Relaxed structures: Na2ReI6

In a sheet of Na2ReI6, a fraction x of the I atoms was replaced by Br. Every composition used one cell of 9 atoms with 6 of these sites, and the atoms and the in-plane lattice relaxed.

A sheet of Na2ReI6, spin-polarized, relaxed in PBEsol (GPAW):
9
Lattice="7.5758 0 0 -3.7879 6.5608 0 0 0 16.2564" pbc="T T F"
I 1.096 2.475 6.508
I -2.192 4.374 6.508
I 1.096 6.272 6.508
Na 0 0 8.128
Na 3.788 2.187 8.128
Re 0 4.374 8.128
I -1.096 2.475 9.748
I 2.192 4.374 9.748
I -1.096 6.272 9.748

A sheet of Na2ReI4Br2, spin-polarized, relaxed in PBEsol (GPAW):
9
Lattice="7.4441 0.0693 0 -3.6621 6.3429 0 0 0 16.1919" pbc="T T F"
I -2.106 4.173 6.422
I 1.181 6.071 6.422
Br 1.095 2.424 6.72
Na 0.06 0.035 8.096
Na 3.682 2.126 8.096
Re 0.04 4.252 8.096
Br -1.015 6.08 9.472
I -1.101 2.432 9.77
I 2.186 4.33 9.77

A sheet of Na2ReI3Br3, spin-polarized, relaxed in PBEsol (GPAW):
9
Lattice="7.3743 -0.0349 0 -3.7174 6.3091 0 0 0 16.1475" pbc="T T F"
I -2.113 4.225 6.36
Br 1.08 2.43 6.617
Br 1.05 5.961 6.663
Na -0.04 0.075 7.988
Na 3.687 2.053 7.989
Re -0.008 4.172 8.094
Br -1.099 2.371 9.465
I -1.156 6.008 9.723
I 2.135 4.146 9.764

A sheet of Na2ReIBr5, spin-polarized, relaxed in PBEsol (GPAW):
9
Lattice="7.1365 -0.0315 0 -3.5956 6.2277 0 0 0 16.0586" pbc="T T F"
Br 0.999 2.379 6.517
Br -2.043 4.167 6.563
Br 0.972 5.908 6.563
Na 7.104 -0.022 7.948
Na 3.568 2.088 7.948
Re -0.007 4.122 8.046
Br -1.019 2.32 9.472
Br 2.059 4.097 9.472
I -1.065 5.954 9.735

A sheet of Na2ReBr6, spin-polarized, relaxed in PBEsol (GPAW):
9
Lattice="7.0745 0 0 -3.5373 6.1267 0 0 0 16.0142" pbc="T T F"
Br 1.015 2.327 6.525
Br -2.03 4.084 6.525
Br 1.015 5.842 6.525
Na 0 0 8.007
Na 3.537 2.042 8.007
Re 0 4.084 8.007
Br -1.015 2.327 9.49
Br 2.03 4.084 9.49
Br -1.015 5.842 9.49
